Relaxed structures: SiS2

In SiS2, one Si atom in 9 was replaced by Mo, Cd or Pb. All runs used one cell of 27 atoms, in which the atoms and the lattice relaxed.

Mo substituting for Si in SiS2 (P-3m1), 1 in 9, spin-polarized, relaxed in r2SCAN+rVV10:
{"group": "R-3m", "cell": {"a": 9.955, "c": 17.52}, "sites": [["Mo", "3a", 0, 0, 0], ["S", "18h", 0.0992, 0.5496, 0.5908], ["S", "18h", 0.1103, 0.5552, 0.9257], ["S", "18h", 0.1109, 0.2219, 0.5922], ["Si", "6c", 0, 0, 0.3333], ["Si", "18f", 0, 0.3354, 0]]}

Mo substituting for Si in SiS2 (P-3m1), 1 in 9, spin-polarized, relaxed in rVV10:
{"group": "R-3m", "cell": {"a": 10.096, "c": 17.394}, "sites": [["Mo", "3a", 0, 0, 0], ["S", "18h", 0.1001, 0.5501, 0.5896], ["S", "18h", 0.1103, 0.5552, 0.9242], ["S", "18h", 0.1109, 0.2217, 0.5906], ["Si", "6c", 0, 0, 0.3333], ["Si", "18f", 0, 0.3356, 0]]}

Cd substituting for Si in SiS2 (P-3m1), 1 in 9, relaxed in r2SCAN+rVV10:
{"group": "R-3m", "cell": {"a": 9.944, "c": 17.742}, "sites": [["Cd", "3a", 0, 0, 0], ["S", "18h", 0.0866, 0.5433, 0.589], ["S", "18h", 0.1107, 0.2215, 0.5916], ["S", "18h", 0.111, 0.2219, 0.2601], ["Si", "6c", 0, 0, 0.3352], ["Si", "18f", 0, 0.334, 0]]}

Cd substituting for Si in SiS2 (P-3m1), 1 in 9, relaxed in rVV10:
{"group": "R-3m", "cell": {"a": 10.093, "c": 17.578}, "sites": [["Cd", "3a", 0, 0, 0], ["S", "18h", 0.0861, 0.5431, 0.5874], ["S", "18h", 0.1107, 0.2215, 0.5898], ["S", "18h", 0.1109, 0.2218, 0.2586], ["Si", "6c", 0, 0, 0.3357], ["Si", "18f", 0, 0.3343, 0]]}

Pb substituting for Si in SiS2 (P-3m1), 1 in 9, relaxed in r2SCAN+rVV10:
{"group": "R-3m", "cell": {"a": 10.029, "c": 17.832}, "sites": [["Pb", "3a", 0, 0, 0], ["S", "18h", 0.0855, 0.5428, 0.5886], ["S", "18h", 0.1109, 0.2218, 0.2614], ["S", "18h", 0.111, 0.2221, 0.592], ["Si", "6c", 0, 0, 0.336], ["Si", "18f", 0, 0.3371, 0]]}

Pb substituting for Si in SiS2 (P-3m1), 1 in 9, relaxed in rVV10:
{"group": "R-3m", "cell": {"a": 10.178, "c": 17.668}, "sites": [["Pb", "3a", 0, 0, 0], ["S", "18h", 0.0845, 0.5423, 0.5868], ["S", "18h", 0.1109, 0.2217, 0.2599], ["S", "18h", 0.111, 0.2221, 0.5901], ["Si", "6c", 0, 0, 0.3367], ["Si", "18f", 0, 0.3374, 0]]}
